Relaxed structures: PbTiN2

Biaxial strain was applied to PbTiN2 in the (100) plane. Positive strain is tensile. Indices refer to the conventional cell of the ordered crystal (P4/nmm). The atoms and the rest of the lattice relaxed, so that the only stress is the imposed one.

PbTiN2 (P4/nmm), unstable to distortion according to a learned potential, relaxed in PBEsol (Quantum ESPRESSO):
{"group": "P4/nmm", "origin": 2, "cell": {"a": 3.86, "c": 7.555}, "sites": [["N", "2b", 0.25, 0.75, 0.5], ["N", "2c", 0.25, 0.25, 0.8309], ["Pb", "2c", 0.25, 0.25, 0.1493], ["Ti", "2c", 0.25, 0.25, 0.5828]]}

PbTiN2 (P4/nmm), -1.2% biaxial strain in the (100) plane, relaxed in r2SCAN (VASP):
{"group": "Pmmn", "origin": 2, "cell": {"a": 3.842, "b": 3.937, "c": 7.535}, "sites": [["N", "2a", 0.25, 0.25, 0.4951], ["N", "2b", 0.25, 0.75, 0.1676], ["Pb", "2b", 0.25, 0.75, 0.8511], ["Ti", "2b", 0.25, 0.75, 0.4158]]}

PbTiN2 (P4/nmm), -1.2% biaxial strain in the (100) plane, relaxed in PBEsol (Quantum ESPRESSO):
{"group": "Pmmn", "origin": 2, "cell": {"a": 3.814, "b": 3.906, "c": 7.466}, "sites": [["N", "2a", 0.25, 0.25, 0.4947], ["N", "2b", 0.25, 0.75, 0.1674], ["Pb", "2b", 0.25, 0.75, 0.8495], ["Ti", "2b", 0.25, 0.75, 0.4178]]}

PbTiN2 (P4/nmm), -2.4% biaxial strain in the (100) plane, relaxed in r2SCAN (VASP):
{"group": "Pmmn", "origin": 2, "cell": {"a": 3.795, "b": 3.983, "c": 7.444}, "sites": [["N", "2a", 0.25, 0.25, 0.4907], ["N", "2b", 0.25, 0.75, 0.166], ["Pb", "2b", 0.25, 0.75, 0.8497], ["Ti", "2b", 0.25, 0.75, 0.4162]]}

PbTiN2 (P4/nmm), -2.4% biaxial strain in the (100) plane, relaxed in PBEsol (Quantum ESPRESSO):
{"group": "Pmmn", "origin": 2, "cell": {"a": 3.767, "b": 3.95, "c": 7.375}, "sites": [["N", "2a", 0.25, 0.25, 0.4899], ["N", "2b", 0.25, 0.75, 0.1659], ["Pb", "2b", 0.25, 0.75, 0.848], ["Ti", "2b", 0.25, 0.75, 0.4183]]}

PbTiN2 (P4/nmm), -3.6% biaxial strain in the (100) plane, relaxed in r2SCAN (VASP):
{"group": "Pmmn", "origin": 2, "cell": {"a": 3.749, "b": 4.028, "c": 7.352}, "sites": [["N", "2a", 0.25, 0.25, 0.4867], ["N", "2b", 0.25, 0.75, 0.1644], ["Pb", "2b", 0.25, 0.75, 0.8483], ["Ti", "2b", 0.25, 0.75, 0.4166]]}

PbTiN2 (P4/nmm), -3.6% biaxial strain in the (100) plane, relaxed in PBEsol (Quantum ESPRESSO):
{"group": "Pmmn", "origin": 2, "cell": {"a": 3.721, "b": 3.993, "c": 7.284}, "sites": [["N", "2a", 0.25, 0.25, 0.4854], ["N", "2b", 0.25, 0.75, 0.1644], ["Pb", "2b", 0.25, 0.75, 0.8468], ["Ti", "2b", 0.25, 0.75, 0.4187]]}

PbTiN2 (P4/nmm), -3.6% biaxial strain in the (100) plane, other dimensions held, relaxed in r2SCAN (VASP):
{"group": "Pmmn", "origin": 2, "cell": {"a": 3.749, "b": 3.889, "c": 7.352}, "sites": [["N", "2a", 0.25, 0.25, 0.4921], ["N", "2b", 0.25, 0.75, 0.1625], ["Pb", "2b", 0.25, 0.75, 0.8474], ["Ti", "2b", 0.25, 0.75, 0.4147]]}

PbTiN2 (P4/nmm), -3.6% biaxial strain in the (100) plane, other dimensions held, relaxed in PBEsol (Quantum ESPRESSO):
{"group": "Pmmn", "origin": 2, "cell": {"a": 3.721, "b": 3.86, "c": 7.284}, "sites": [["N", "2a", 0.25, 0.25, 0.4912], ["N", "2b", 0.25, 0.75, 0.1623], ["Pb", "2b", 0.25, 0.75, 0.8458], ["Ti", "2b", 0.25, 0.75, 0.4167]]}
